Computed properties of Y2HfTiC8 (Pmmm)

Y2HfTiC8 was modelled from YHfC4 (Pmmm; itself made from YB2 by substitution) by making a 1 + 1 superlattice of Hf and Ti (100) planes (on the ordered crystal's own axes).

How was it computed?
VASP relaxed the cell in PBEsol, with PBE PAW potentials (C, Ti_sv, Y_sv, Hf_pv), a 520 eV cutoff, Gaussian smearing of 0.1 eV. A copy was also relaxed with the machine-learned potential SevenNet-0.

Computing times, on virtual CPUs of a shared server
Method | k-points | One run
PBEsol (VASP) | 10×6×6 | not given
MS2 (GPAW) | 10×6×6 | 8.9 min on 8 CPUs
SevenNet-0 | n/a | under 1 s on 1 CPU
One run is the wall time to compute the 12-atom cell from scratch, at fixed geometry with those k-points, plus any analysis of its bands, orbitals and charges, which differs between methods.

The density of states is a broadened average over interpolated bands, and can be 20% or more from the value at the Fermi level itself. The formation energy's elemental references include diamond-cubic C.

Where are the atoms?
The crystal is orthorhombic (Pmmm). Its primitive cell in fractional coordinates:
a, b, c = 3.525, 5.403, 6.113 Å; α, β, γ = 90°, 90°, 90°
C 0.5 0.25 0.7506
C 0.5 0.75 0.7524
C 0.5 0.0048 0.6253
C 0.5 0.4952 0.6253
C 0.5 0.0048 0.3747
C 0.5 0.4952 0.3747
C 0.5 0.25 0.2494
C 0.5 0.75 0.2476
Y 0 0.0007 0
Y 0 0.4993 0
Ti 0 0.25 0.5
Hf 0 0.75 0.5

What is known of its stability?
At 0 K, local-orbital PBE in the program CP2K finds no imaginary vibration at the zone centre, though SevenNet-0 finds it unstable, with imaginary vibration at the zone centre (down to 409i cm⁻¹). In PBEsol it is unstable against its elements.

What does the calculation predict?
Property | PBEsol | SevenNet-0
Formation energy (eV/atom) | 0.110 | 0.069
Volume per atom (Å³) | 9.70 | 9.98
Density of states within 0.4 eV of E_F (states/eV per atom) | 0.23 | n/a

It has no band gap in PBEsol.